Crystal record: KSbSe2 (C2/c)

This crystal was derived from KSbS2 (C2/c) by replacing S by Se.

Method
Structure relaxed by r2SCAN in our DFT code. Also run on that structure: the hybrid HSE06 (our DFT code).

Computing times, on virtual CPUs of a shared Intel Xeon server
Method | k-points | One run
r2SCAN (our DFT code) | 5×5×5 | 2.8 min on 1 CPU
r2SCAN+rVV10 (our DFT code) | 5×5×5 | 84 s on 1 CPU
HSE06 (our DFT code) | 3×3×3 | 72 s on 2 CPUs
DSH (our DFT code) | 3×3×3 | 1.7 min on 2 CPUs
One run is the wall time to compute the 8-atom cell from scratch, at fixed geometry with those k-points, plus any analysis of its bands, orbitals and charges, which differs between methods. One run of DSH (our DFT code) leaves out the run for its permittivity.

Spin-orbit coupling is left out of the properties listed below, though the crystal holds Sb. For the thermal conductivity, force constants were fitted to randomly displaced supercells, with k-meshes of their own, for the phonons' Boltzmann equation with three-phonon, four-phonon and isotope scattering. The crystal is perfect, ordered and at its 0 K volume, and conduction and scattering by electrons are left out. With r2SCAN or PBEsol, half of about 90 measured crystals came within a fifth and nine in ten within a factor of 2, not counting the softest and most anharmonic, for which no value is given. Heat that tunnels between modes is added, by Wigner's formula. A learned potential lacks long-range dipole forces, and is typically 10 to 25% from DFT.

Structure
The crystal is monoclinic (C2/c). Its primitive cell in extended XYZ format, in Å:
8
Lattice="4.54 -4.788 -0.0126 4.54 4.788 -0.0126 -3.7728 0 6.1843" pbc="T T T"
Se 5.609 -0.764 1.35
Se -0.302 0.764 4.809
Se 1.584 -0.764 1.717
Se 3.723 0.764 4.442
K 3.597 -3.402 1.533
K 1.71 3.402 4.626
Sb 3.597 0.837 1.533
Sb 1.71 -0.837 4.626

Properties
Band gap (eV): r2SCAN gives 1.50, HSE06 gives 1.89
Formation energy (eV/atom): r2SCAN gives −0.824
Volume per atom (Å³): r2SCAN gives 33.55
Mean lattice thermal conductivity at 300 K (W/(m K)): r2SCAN gives 0.93

In r2SCAN the gap is indirect; the valence edge is mainly Se p; the conduction edge is mainly Sb p and Se p. The cohesive energies that follow leave out zero-point motion and spin-orbit coupling. Auxiliary-field quantum Monte Carlo (AFQMC, in our DFT code with VASP) gives a cohesive energy of 3.00 ± 0.09 eV/atom at the r2SCAN geometry, while PBEsol gives 3.18, r2SCAN gives 2.94, Hartree-Fock gives 1.42 and the RPA on Hartree-Fock's orbitals gives 2.61.

Stability
At 0 K, r2SCAN finds no imaginary vibration at the zone centre, though PBEsol in our DFT code finds a vibration that is very soft or unstable.